Magnetic moments of EuOsC2 (Cmcm)

The starting structure is that of TbOsB2 (Pnma), with Tb replaced by Eu, and B replaced by C.

Method
VASP relaxed the atoms and the lattice in PBE+U, with PBE PAW potentials (C, Eu, Os), a 520 eV cutoff, Gaussian smearing of 0.1 eV, U = 6 eV on Eu f and 3×6×4 k-points along the computed cell's own vectors. The spins are collinear and spin–orbit coupling is left out, so no moment has an orbital part. An atom's moment is the part within a sphere round it, so the atoms' moments needn't add up to the cell's. In a test, a search of spin orders like the one below ended with antiparallel spins for three in four known antiferromagnets, and with parallel ones for seven in eight ferromagnets.

Computing times, on virtual CPUs of a shared Intel Xeon server
Method | k-points | Work | Runs | Total CPU time
PBE+U (VASP) | 3×6×4 | 1 cell of 16 atoms, relaxed | 6 | 22 h
A total includes any relaxation, mostly from another method's geometry, and further runs for band edges, spin states, other properties or references, whose cells and meshes can differ.

The atoms moved far, or the cell changed much in shape, as it relaxed. So its bonds may not be those of the starting structure. The PBE+U formation energy is against the pure elements, each relaxed by the same method, and has no fitted corrections. In a test on known compounds, such values lay typically 0.05 eV per atom from measured enthalpies, and over 0.18 in one case of ten.

Structure
The crystal is orthorhombic (Cmcm). Its 16-atom cell in JSON:
{"lattice_angstrom": [[8.7891, 0.0, 0.0], [0.0, 4.7671, 0.0], [0.0, 0.0, 6.0091]], "species": ["C", "C", "C", "C", "C", "C", "C", "C", "Eu", "Eu", "Eu", "Eu", "Os", "Os", "Os", "Os"], "fractional": [[0.25, 0.101, 0.4696], [0.75, 0.399, 0.0304], [0.75, 0.601, 0.5304], [0.25, 0.899, 0.9696], [0.75, 0.899, 0.5304], [0.25, 0.601, 0.9696], [0.25, 0.399, 0.4696], [0.75, 0.101, 0.0304], [0.0, 0.25, 0.75], [0.5, 0.25, 0.75], [0.0, 0.75, 0.25], [0.5, 0.75, 0.25], [0.25, 0.25, 0.1425], [0.75, 0.25, 0.3575], [0.75, 0.75, 0.8575], [0.25, 0.75, 0.6425]]}

Spin moments in μB, in the same order of atoms:
PBE+U: −0.01 −0.01 −0.01 −0.01 −0.01 −0.01 −0.01 −0.01 6.69 6.69 6.69 6.69 −0.03 −0.03 −0.03 −0.03

Results
Property | Method and value
Net spin moment of the 16-atom cell | PBE+U gives 27.99 μB
Formation energy | PBE+U gives 0.118 eV/atom
Volume | PBE+U gives 15.74 Å³ per atom

In PBE+U the state given has parallel spins, and no gap or one of under 0.1 eV. Its spins started with sizes of 7 μB on Eu. The crystal was first relaxed from a start with parallel spins, and two other patterns of signs were then tried at that geometry. The first state is the one given. The nearest other had antiparallel spins that cancel, and lay 4 meV per atom of Eu above it. So small a difference leaves the true order open. The relaxation kept the symmetry of the atoms and their starting spins. Any distortions of under 0.02 Å were then averaged out. The crystal started in the space group Pnma and ended in Cmcm.

As the formation energy is positive, the crystal is unstable against its elements in this method.